Relaxed structures: La2NiTiO6

One point defect at a time was put into La2NiTiO6: O vacancy; Ni-on-La antisite; Li interstitial. The perfect cell has 30 atoms. Its lattice was held, and the atoms relaxed.

A neutral O vacancy in La2NiTiO6 (R-3), 30-atom cell, spin-polarized, not the ground state, relaxed in r2SCAN:
29
Lattice="-5.5851 0 0 2.7926 4.8369 0 0 0 -13.3614" pbc="T T T"
La -2.808 1.602 -12.277
O 1.148 4.302 -12.265
O -1.561 3.644 -12.232
O 0.36 1.6 -12.142
Ti -0.003 3.237 -11.134
O -3.166 0.011 -10.106
La -0.015 0.028 -10.097
O 1.546 2.823 -10.012
O -1.159 2.171 -9.925
Ni -2.834 1.599 -8.884
O -4.528 1.003 -7.916
La -0.064 3.182 -7.789
O -1.657 0.38 -7.674
O -2.579 3.137 -7.571
Ti -0.004 0.009 -6.704
O -0.344 1.586 -5.618
La -2.752 1.586 -5.523
O -1.31 4.378 -5.548
Ni 0.174 3.299 -4.584
O -4.226 2.093 -3.432
La -5.507 0.035 -3.328
O -2.332 0.058 -3.324
O -1.548 2.749 -3.262
Ti -2.733 1.651 -2.251
O -3.971 0.523 -1.151
La 0.008 3.257 -1.189
O -1.25 1.194 -1.073
O -3.191 3.194 -1.144
Ni 2.791 4.833 -0.007

A neutral O vacancy in La2NiTiO6 (R-3), 30-atom cell, spin-polarized, not the ground state, relaxed in PBEsol (doubtful):
29
Lattice="-5.5511 0 0 2.7755 4.8074 0 0 0 -13.2073" pbc="T T T"
La -2.768 1.616 -12.098
O 0.4 1.636 -12.084
O -1.533 3.641 -12.089
O 1.145 4.335 -12.13
Ti 0.037 3.221 -10.995
La -5.534 0.022 -10.094
O 1.61 2.798 -9.953
O -0.339 4.781 -9.914
O -1.093 2.125 -9.805
Ni -2.821 1.577 -8.742
O -4.621 0.948 -7.903
La -0.138 3.153 -7.747
O -1.788 0.331 -7.354
O -2.686 3.102 -7.408
Ti -0.022 0.057 -6.658
O -0.336 1.652 -5.583
La -2.751 1.586 -5.432
O -1.361 4.37 -5.447
Ni 0.11 3.277 -4.486
O -4.165 2.119 -3.453
O -2.241 0.096 -3.427
La -5.427 0.061 -3.221
O -1.505 2.785 -3.181
Ti -2.686 1.634 -2.219
O -3.939 0.461 -1.243
O -1.216 1.14 -1.107
O -3.178 3.095 -1.081
La 0.021 3.209 -1.115
Ni -2.753 4.788 -0.025

A neutral Ni-on-La antisite in La2NiTiO6 (R-3), 30-atom cell, spin-polarized, not the ground state, relaxed in r2SCAN:
30
Lattice="-5.5851 0 0 2.7926 4.8369 0 0 0 -13.3614" pbc="T T T"
Ni 0 0 -13.309
O 0.425 1.736 -12.375
O -1.502 3.601 -12.375
O 1.077 4.337 -12.375
La -2.793 1.612 -12.067
Ti 0 3.225 -11.112
O -0.988 1.898 -10.047
O 1.643 3.032 -10.047
O -0.654 4.744 -10.047
Ni 0 0 -9.326
Ni -2.793 1.612 -8.978
La 0 3.225 -7.929
O -1.535 0.445 -7.836
O -4.432 1.107 -7.836
O -2.411 3.285 -7.836
Ti 0 0 -6.654
O -0.366 1.572 -5.6
O 1.614 3.734 -5.6
O -1.249 4.368 -5.6
La -2.793 1.612 -5.542
Ni 0 3.225 -4.472
O -2.437 0.053 -3.376
O -4.32 2.084 -3.376
O -1.62 2.7 -3.376
La 0 0 -3.266
Ti -2.793 1.612 -2.203
O -4.02 0.527 -1.174
O -1.239 1.092 -1.174
O -3.119 3.218 -1.174
La 0 3.225 -1.018

A neutral Li interstitial in La2NiTiO6 (R-3), 30-atom cell, spin-polarized, not the ground state, relaxed in r2SCAN:
31
Lattice="-5.5851 0 0 2.7926 4.8369 0 0 0 -13.3614" pbc="T T T"
Ni -2.799 4.794 -13.342
O -1.427 3.625 -12.425
La -2.751 1.548 -12.232
O 0.473 1.584 -12.235
O 1.268 4.25 -12.148
Ti -0.017 3.147 -11.158
O -1.342 2.033 -10.328
La -2.785 4.752 -10.168
O -0.455 4.68 -10.091
O 1.403 2.695 -9.896
Ni -2.802 1.528 -9.103
O -1.138 0.492 -8.148
La 0.335 3.369 -7.803
O -2.079 3.486 -7.815
O -3.901 1.219 -7.387
Li -1.778 1.833 -7.248
Ti -5.401 0.087 -6.678
O -0.561 1.766 -5.826
O 1.52 3.872 -5.724
O -1.486 4.511 -5.212
La -2.978 1.683 -5.149
Ni -0.09 3.267 -4.465
O 1.192 2.087 -3.337
O -2.417 0.026 -3.239
O -1.62 2.669 -3.21
La 2.734 4.824 -3.195
Ti -2.835 1.59 -2.093
O -4.09 0.486 -1.202
O -3.258 3.188 -1.135
La -0.053 3.193 -1.107
O -1.358 1.133 -0.979

A neutral Li interstitial in La2NiTiO6 (R-3), 30-atom cell, spin-polarized, not the ground state, relaxed in PBEsol:
31
Lattice="-5.5511 0 0 2.7755 4.8074 0 0 0 -13.2073" pbc="T T T"
Ni -2.788 4.734 -13.185
O -1.441 3.546 -12.29
La -2.746 1.495 -12.08
O 0.461 1.521 -12.081
O 1.231 4.186 -12.035
Ti -0.037 3.085 -11.023
O -1.359 1.98 -10.199
La -2.781 4.687 -10.054
O -0.464 4.608 -9.988
O 1.391 2.667 -9.772
Ni -2.832 1.46 -9.03
O -1.148 0.514 -8.051
O -2.038 3.589 -7.763
La 0.352 3.378 -7.69
O -3.849 1.298 -7.279
Li -1.82 1.91 -7.23
Ti -5.365 0.145 -6.596
O -0.559 1.828 -5.8
O 1.565 3.893 -5.642
O -1.459 4.527 -5.151
La -2.923 1.693 -5.074
Ni -0.066 3.263 -4.415
O 1.177 2.057 -3.275
O -2.394 0.025 -3.212
O -1.616 2.659 -3.166
La 2.736 4.783 -3.142
Ti -2.809 1.562 -2.055
O -4.052 0.449 -1.165
O -3.236 3.137 -1.103
La -0.05 3.152 -1.088
O -1.331 1.102 -0.976
